Relaxed structures: Zr4Ti4CuAg3

In Zr4Ti4CuAg3, every Cu atom was replaced by Zn, Cd, Au or Hg. Each began in the structure of Zr4Ti4CuAg3, and the atoms and the lattice relaxed within its symmetry.

Zr4Ti4CuAg3 (I4mm), relaxed in r2SCAN (our DFT code):
{"group": "I4mm", "cell": {"a": 4.917, "c": 18.556}, "sites": [["Ag", "2a", 0, 0, 0.5388], ["Ag", "4b", 0, 0.5, 0.463], ["Cu", "2a", 0, 0, 0.0419], ["Ti", "2a", 0, 0, 0.2157], ["Ti", "2a", 0, 0, 0.7183], ["Ti", "4b", 0, 0.5, 0.2812], ["Zr", "2a", 0, 0, 0.3749], ["Zr", "2a", 0, 0, 0.8781], ["Zr", "4b", 0, 0.5, 0.1219]]}

Zr4Ti4CuAg3 (I4mm), relaxed in rVV10 (our DFT code):
{"group": "I4mm", "cell": {"a": 4.946, "c": 18.728}, "sites": [["Ag", "2a", 0, 0, 0.5395], ["Ag", "4b", 0, 0.5, 0.4624], ["Cu", "2a", 0, 0, 0.0428], ["Ti", "2a", 0, 0, 0.2154], ["Ti", "2a", 0, 0, 0.7178], ["Ti", "4b", 0, 0.5, 0.2816], ["Zr", "2a", 0, 0, 0.3736], ["Zr", "2a", 0, 0, 0.8766], ["Zr", "4b", 0, 0.5, 0.1232]]}

Zr4Ti4CuAg3 (I4mm), relaxed in SOGGA (VASP):
{"group": "I4mm", "cell": {"a": 4.845, "c": 18.355}, "sites": [["Ag", "2a", 0, 0, 0.5385], ["Ag", "4b", 0, 0.5, 0.4634], ["Cu", "2a", 0, 0, 0.0405], ["Ti", "2a", 0, 0, 0.2154], ["Ti", "2a", 0, 0, 0.7177], ["Ti", "4b", 0, 0.5, 0.2819], ["Zr", "2a", 0, 0, 0.3749], ["Zr", "2a", 0, 0, 0.8777], ["Zr", "4b", 0, 0.5, 0.1223]]}

Zr4Ti4CuAg3 (I4mm), relaxed in r2SCAN+SOC (our DFT code):
{"group": "I4mm", "cell": {"a": 4.917, "c": 18.547}, "sites": [["Ag", "2a", 0, 0, 0.5388], ["Ag", "4b", 0, 0.5, 0.4629], ["Cu", "2a", 0, 0, 0.0419], ["Ti", "2a", 0, 0, 0.2158], ["Ti", "2a", 0, 0, 0.7183], ["Ti", "4b", 0, 0.5, 0.2812], ["Zr", "2a", 0, 0, 0.3749], ["Zr", "2a", 0, 0, 0.8781], ["Zr", "4b", 0, 0.5, 0.1219]]}

Zr4Ti4CuAg3 (I4mm), relaxed in HSE06 (our DFT code):
{"group": "I4mm", "cell": {"a": 4.92, "c": 18.592}, "sites": [["Ag", "2a", 0, 0, 0.5394], ["Ag", "4b", 0, 0.5, 0.4625], ["Cu", "2a", 0, 0, 0.0415], ["Ti", "2a", 0, 0, 0.217], ["Ti", "2a", 0, 0, 0.7186], ["Ti", "4b", 0, 0.5, 0.2806], ["Zr", "2a", 0, 0, 0.3748], ["Zr", "2a", 0, 0, 0.8768], ["Zr", "4b", 0, 0.5, 0.1228]]}

Zr4Ti4ZnAg3 (I4mm), relaxed in PBEsol (VASP):
{"group": "I4mm", "cell": {"a": 4.877, "c": 18.464}, "sites": [["Ag", "2a", 0, 0, 0.5399], ["Ag", "4b", 0, 0.5, 0.4628], ["Ti", "2a", 0, 0, 0.2162], ["Ti", "2a", 0, 0, 0.7177], ["Ti", "4b", 0, 0.5, 0.2822], ["Zn", "2a", 0, 0, 0.0371], ["Zr", "2a", 0, 0, 0.3747], ["Zr", "2a", 0, 0, 0.8754], ["Zr", "4b", 0, 0.5, 0.1245]]}

Zr4Ti4ZnAg3 (I4mm), relaxed in rVV10 (our DFT code):
{"group": "I4mm", "cell": {"a": 4.962, "c": 18.827}, "sites": [["Ag", "2a", 0, 0, 0.5406], ["Ag", "4b", 0, 0.5, 0.4621], ["Ti", "2a", 0, 0, 0.2159], ["Ti", "2a", 0, 0, 0.7178], ["Ti", "4b", 0, 0.5, 0.2822], ["Zn", "2a", 0, 0, 0.0385], ["Zr", "2a", 0, 0, 0.3736], ["Zr", "2a", 0, 0, 0.8748], ["Zr", "4b", 0, 0.5, 0.1252]]}

Zr4Ti4ZnAg3 (I4mm), relaxed in SOGGA (VASP):
{"group": "I4mm", "cell": {"a": 4.863, "c": 18.444}, "sites": [["Ag", "2a", 0, 0, 0.5395], ["Ag", "4b", 0, 0.5, 0.4631], ["Ti", "2a", 0, 0, 0.2161], ["Ti", "2a", 0, 0, 0.7175], ["Ti", "4b", 0, 0.5, 0.2823], ["Zn", "2a", 0, 0, 0.0367], ["Zr", "2a", 0, 0, 0.375], ["Zr", "2a", 0, 0, 0.8756], ["Zr", "4b", 0, 0.5, 0.1243]]}

Zr4Ti4ZnAg3 (I4mm), relaxed in r2SCAN+SOC (our DFT code):
{"group": "I4mm", "cell": {"a": 4.93, "c": 18.674}, "sites": [["Ag", "2a", 0, 0, 0.5399], ["Ag", "4b", 0, 0.5, 0.4627], ["Ti", "2a", 0, 0, 0.2167], ["Ti", "2a", 0, 0, 0.7182], ["Ti", "4b", 0, 0.5, 0.2818], ["Zn", "2a", 0, 0, 0.0373], ["Zr", "2a", 0, 0, 0.3748], ["Zr", "2a", 0, 0, 0.8759], ["Zr", "4b", 0, 0.5, 0.124]]}

Zr4Ti4ZnAg3 (I4mm), relaxed in HSE06 (our DFT code):
{"group": "I4mm", "cell": {"a": 4.925, "c": 18.774}, "sites": [["Ag", "2a", 0, 0, 0.5404], ["Ag", "4b", 0, 0.5, 0.4625], ["Ti", "2a", 0, 0, 0.2179], ["Ti", "2a", 0, 0, 0.7186], ["Ti", "4b", 0, 0.5, 0.2812], ["Zn", "2a", 0, 0, 0.037], ["Zr", "2a", 0, 0, 0.3744], ["Zr", "2a", 0, 0, 0.8746], ["Zr", "4b", 0, 0.5, 0.125]]}

Zr4Ti4CdAg3 (I4mm), relaxed in PBEsol (VASP):
{"group": "I4mm", "cell": {"a": 4.902, "c": 18.726}, "sites": [["Ag", "2a", 0, 0, 0.5404], ["Ag", "4b", 0, 0.5, 0.4598], ["Cd", "2a", 0, 0, 0.036], ["Ti", "2a", 0, 0, 0.2187], ["Ti", "2a", 0, 0, 0.7176], ["Ti", "4b", 0, 0.5, 0.2827], ["Zr", "2a", 0, 0, 0.3749], ["Zr", "2a", 0, 0, 0.8722], ["Zr", "4b", 0, 0.5, 0.1277]]}

Zr4Ti4CdAg3 (I4mm), relaxed in rVV10 (our DFT code):
{"group": "I4mm", "cell": {"a": 4.982, "c": 19.135}, "sites": [["Ag", "2a", 0, 0, 0.5414], ["Ag", "4b", 0, 0.5, 0.459], ["Cd", "2a", 0, 0, 0.0366], ["Ti", "2a", 0, 0, 0.2186], ["Ti", "2a", 0, 0, 0.7179], ["Ti", "4b", 0, 0.5, 0.2826], ["Zr", "2a", 0, 0, 0.3736], ["Zr", "2a", 0, 0, 0.8715], ["Zr", "4b", 0, 0.5, 0.1286]]}

Zr4Ti4CdAg3 (I4mm), relaxed in SOGGA (VASP):
{"group": "I4mm", "cell": {"a": 4.889, "c": 18.692}, "sites": [["Ag", "2a", 0, 0, 0.5401], ["Ag", "4b", 0, 0.5, 0.4601], ["Cd", "2a", 0, 0, 0.0358], ["Ti", "2a", 0, 0, 0.2186], ["Ti", "2a", 0, 0, 0.7174], ["Ti", "4b", 0, 0.5, 0.2828], ["Zr", "2a", 0, 0, 0.3752], ["Zr", "2a", 0, 0, 0.8724], ["Zr", "4b", 0, 0.5, 0.1273]]}

Zr4Ti4CdAg3 (I4mm), relaxed in r2SCAN+SOC (our DFT code):
{"group": "I4mm", "cell": {"a": 4.953, "c": 18.956}, "sites": [["Ag", "2a", 0, 0, 0.5406], ["Ag", "4b", 0, 0.5, 0.4598], ["Cd", "2a", 0, 0, 0.0357], ["Ti", "2a", 0, 0, 0.2192], ["Ti", "2a", 0, 0, 0.7181], ["Ti", "4b", 0, 0.5, 0.2822], ["Zr", "2a", 0, 0, 0.3751], ["Zr", "2a", 0, 0, 0.8726], ["Zr", "4b", 0, 0.5, 0.1273]]}

Zr4Ti4CdAg3 (I4mm), relaxed in HSE06 (our DFT code):
{"group": "I4mm", "cell": {"a": 4.948, "c": 19.053}, "sites": [["Ag", "2a", 0, 0, 0.541], ["Ag", "4b", 0, 0.5, 0.4595], ["Cd", "2a", 0, 0, 0.0359], ["Ti", "2a", 0, 0, 0.2199], ["Ti", "2a", 0, 0, 0.719], ["Ti", "4b", 0, 0.5, 0.2816], ["Zr", "2a", 0, 0, 0.374], ["Zr", "2a", 0, 0, 0.872], ["Zr", "4b", 0, 0.5, 0.1281]]}

Zr4Ti4Ag3Au (I4mm), relaxed in PBEsol (VASP):
{"group": "I4mm", "cell": {"a": 4.903, "c": 18.434}, "sites": [["Ag", "2a", 0, 0, 0.5386], ["Ag", "4b", 0, 0.5, 0.4603], ["Au", "2a", 0, 0, 0.0432], ["Ti", "2a", 0, 0, 0.2176], ["Ti", "2a", 0, 0, 0.7179], ["Ti", "4b", 0, 0.5, 0.282], ["Zr", "2a", 0, 0, 0.3742], ["Zr", "2a", 0, 0, 0.8768], ["Zr", "4b", 0, 0.5, 0.1235]]}

Zr4Ti4Ag3Au (I4mm), relaxed in rVV10 (our DFT code):
{"group": "I4mm", "cell": {"a": 4.988, "c": 18.828}, "sites": [["Ag", "2a", 0, 0, 0.5395], ["Ag", "4b", 0, 0.5, 0.4593], ["Au", "2a", 0, 0, 0.0443], ["Ti", "2a", 0, 0, 0.2178], ["Ti", "2a", 0, 0, 0.7178], ["Ti", "4b", 0, 0.5, 0.282], ["Zr", "2a", 0, 0, 0.3733], ["Zr", "2a", 0, 0, 0.8755], ["Zr", "4b", 0, 0.5, 0.1247]]}

Zr4Ti4Ag3Au (I4mm), relaxed in SOGGA (VASP):
{"group": "I4mm", "cell": {"a": 4.888, "c": 18.412}, "sites": [["Ag", "2a", 0, 0, 0.5383], ["Ag", "4b", 0, 0.5, 0.4607], ["Au", "2a", 0, 0, 0.0427], ["Ti", "2a", 0, 0, 0.2174], ["Ti", "2a", 0, 0, 0.7178], ["Ti", "4b", 0, 0.5, 0.2822], ["Zr", "2a", 0, 0, 0.3745], ["Zr", "2a", 0, 0, 0.877], ["Zr", "4b", 0, 0.5, 0.1233]]}

Zr4Ti4Ag3Au (I4mm), relaxed in r2SCAN+SOC (our DFT code):
{"group": "I4mm", "cell": {"a": 4.959, "c": 18.61}, "sites": [["Ag", "2a", 0, 0, 0.5387], ["Ag", "4b", 0, 0.5, 0.4602], ["Au", "2a", 0, 0, 0.0443], ["Ti", "2a", 0, 0, 0.2178], ["Ti", "2a", 0, 0, 0.7184], ["Ti", "4b", 0, 0.5, 0.2814], ["Zr", "2a", 0, 0, 0.3744], ["Zr", "2a", 0, 0, 0.8775], ["Zr", "4b", 0, 0.5, 0.1229]]}

Zr4Ti4Ag3Au (I4mm), relaxed in HSE06 (our DFT code):
{"group": "I4mm", "cell": {"a": 4.955, "c": 18.663}, "sites": [["Ag", "2a", 0, 0, 0.5393], ["Ag", "4b", 0, 0.5, 0.46], ["Au", "2a", 0, 0, 0.0443], ["Ti", "2a", 0, 0, 0.2183], ["Ti", "2a", 0, 0, 0.719], ["Ti", "4b", 0, 0.5, 0.2807], ["Zr", "2a", 0, 0, 0.3739], ["Zr", "2a", 0, 0, 0.8766], ["Zr", "4b", 0, 0.5, 0.1236]]}

Zr4Ti4Ag3Hg (I4mm), relaxed in PBEsol (VASP):
{"group": "I4mm", "cell": {"a": 4.918, "c": 18.617}, "sites": [["Ag", "2a", 0, 0, 0.5399], ["Ag", "4b", 0, 0.5, 0.4592], ["Hg", "2a", 0, 0, 0.0388], ["Ti", "2a", 0, 0, 0.2186], ["Ti", "2a", 0, 0, 0.7176], ["Ti", "4b", 0, 0.5, 0.2827], ["Zr", "2a", 0, 0, 0.3742], ["Zr", "2a", 0, 0, 0.8739], ["Zr", "4b", 0, 0.5, 0.1266]]}

Zr4Ti4Ag3Hg (I4mm), relaxed in rVV10 (our DFT code):
{"group": "I4mm", "cell": {"a": 5.001, "c": 19.023}, "sites": [["Ag", "2a", 0, 0, 0.5409], ["Ag", "4b", 0, 0.5, 0.4582], ["Hg", "2a", 0, 0, 0.0394], ["Ti", "2a", 0, 0, 0.2186], ["Ti", "2a", 0, 0, 0.7178], ["Ti", "4b", 0, 0.5, 0.2827], ["Zr", "2a", 0, 0, 0.3731], ["Zr", "2a", 0, 0, 0.8729], ["Zr", "4b", 0, 0.5, 0.1278]]}

Zr4Ti4Ag3Hg (I4mm), relaxed in SOGGA (VASP):
{"group": "I4mm", "cell": {"a": 4.903, "c": 18.588}, "sites": [["Ag", "2a", 0, 0, 0.5396], ["Ag", "4b", 0, 0.5, 0.4596], ["Hg", "2a", 0, 0, 0.0385], ["Ti", "2a", 0, 0, 0.2184], ["Ti", "2a", 0, 0, 0.7174], ["Ti", "4b", 0, 0.5, 0.2828], ["Zr", "2a", 0, 0, 0.3744], ["Zr", "2a", 0, 0, 0.8741], ["Zr", "4b", 0, 0.5, 0.1263]]}

Zr4Ti4Ag3Hg (I4mm), relaxed in r2SCAN+SOC (our DFT code):
{"group": "I4mm", "cell": {"a": 4.968, "c": 18.814}, "sites": [["Ag", "2a", 0, 0, 0.54], ["Ag", "4b", 0, 0.5, 0.4594], ["Hg", "2a", 0, 0, 0.0392], ["Ti", "2a", 0, 0, 0.2188], ["Ti", "2a", 0, 0, 0.7182], ["Ti", "4b", 0, 0.5, 0.2822], ["Zr", "2a", 0, 0, 0.3741], ["Zr", "2a", 0, 0, 0.8747], ["Zr", "4b", 0, 0.5, 0.1259]]}

Zr4Ti4Ag3Hg (I4mm), relaxed in HSE06 (our DFT code):
{"group": "I4mm", "cell": {"a": 4.962, "c": 18.908}, "sites": [["Ag", "2a", 0, 0, 0.5405], ["Ag", "4b", 0, 0.5, 0.4592], ["Hg", "2a", 0, 0, 0.0389], ["Ti", "2a", 0, 0, 0.2195], ["Ti", "2a", 0, 0, 0.7189], ["Ti", "4b", 0, 0.5, 0.2815], ["Zr", "2a", 0, 0, 0.3734], ["Zr", "2a", 0, 0, 0.8737], ["Zr", "4b", 0, 0.5, 0.1268]]}

Zr4Ti4CdAg3 (I4mm), held on the lattice of Zr4Ti4CuAg3, relaxed in r2SCAN (our DFT code):
{"group": "I4mm", "cell": {"a": 4.918, "c": 18.552}, "sites": [["Ag", "2a", 0, 0, 0.5404], ["Ag", "4b", 0, 0.5, 0.46], ["Cd", "2a", 0, 0, 0.0361], ["Ti", "2a", 0, 0, 0.2186], ["Ti", "2a", 0, 0, 0.7174], ["Ti", "4b", 0, 0.5, 0.2827], ["Zr", "2a", 0, 0, 0.3755], ["Zr", "2a", 0, 0, 0.8729], ["Zr", "4b", 0, 0.5, 0.1267]]}

Zr4Ti4CdAg3 (I4mm), held on the lattice of Zr4Ti4CuAg3, relaxed in PBEsol (VASP):
{"group": "I4mm", "cell": {"a": 4.859, "c": 18.374}, "sites": [["Ag", "2a", 0, 0, 0.5403], ["Ag", "4b", 0, 0.5, 0.46], ["Cd", "2a", 0, 0, 0.0363], ["Ti", "2a", 0, 0, 0.2182], ["Ti", "2a", 0, 0, 0.717], ["Ti", "4b", 0, 0.5, 0.283], ["Zr", "2a", 0, 0, 0.3752], ["Zr", "2a", 0, 0, 0.8723], ["Zr", "4b", 0, 0.5, 0.1273]]}

Zr4Ti4CdAg3 (I4mm), held on the lattice of Zr4Ti4CuAg3, relaxed in rVV10 (our DFT code):
{"group": "I4mm", "cell": {"a": 4.946, "c": 18.729}, "sites": [["Ag", "2a", 0, 0, 0.541], ["Ag", "4b", 0, 0.5, 0.4594], ["Cd", "2a", 0, 0, 0.0369], ["Ti", "2a", 0, 0, 0.2179], ["Ti", "2a", 0, 0, 0.7172], ["Ti", "4b", 0, 0.5, 0.283], ["Zr", "2a", 0, 0, 0.3742], ["Zr", "2a", 0, 0, 0.8719], ["Zr", "4b", 0, 0.5, 0.128]]}

Zr4Ti4CdAg3 (I4mm), held on the lattice of Zr4Ti4CuAg3, relaxed in SOGGA (VASP):
{"group": "I4mm", "cell": {"a": 4.845, "c": 18.355}, "sites": [["Ag", "2a", 0, 0, 0.5399], ["Ag", "4b", 0, 0.5, 0.4603], ["Cd", "2a", 0, 0, 0.0361], ["Ti", "2a", 0, 0, 0.218], ["Ti", "2a", 0, 0, 0.7168], ["Ti", "4b", 0, 0.5, 0.2832], ["Zr", "2a", 0, 0, 0.3754], ["Zr", "2a", 0, 0, 0.8726], ["Zr", "4b", 0, 0.5, 0.1271]]}

Zr4Ti4CdAg3 (I4mm), held on the lattice of Zr4Ti4CuAg3, relaxed in r2SCAN+SOC (our DFT code):
{"group": "I4mm", "cell": {"a": 4.917, "c": 18.548}, "sites": [["Ag", "2a", 0, 0, 0.5404], ["Ag", "4b", 0, 0.5, 0.4601], ["Cd", "2a", 0, 0, 0.0361], ["Ti", "2a", 0, 0, 0.2186], ["Ti", "2a", 0, 0, 0.7175], ["Ti", "4b", 0, 0.5, 0.2826], ["Zr", "2a", 0, 0, 0.3755], ["Zr", "2a", 0, 0, 0.873], ["Zr", "4b", 0, 0.5, 0.1267]]}

Zr4Ti4CdAg3 (I4mm), held on the lattice of Zr4Ti4CuAg3, relaxed in HSE06 (our DFT code):
{"group": "I4mm", "cell": {"a": 4.922, "c": 18.584}, "sites": [["Ag", "2a", 0, 0, 0.5407], ["Ag", "4b", 0, 0.5, 0.4598], ["Cd", "2a", 0, 0, 0.0364], ["Ti", "2a", 0, 0, 0.2192], ["Ti", "2a", 0, 0, 0.7182], ["Ti", "4b", 0, 0.5, 0.2821], ["Zr", "2a", 0, 0, 0.3748], ["Zr", "2a", 0, 0, 0.8727], ["Zr", "4b", 0, 0.5, 0.1272]]}
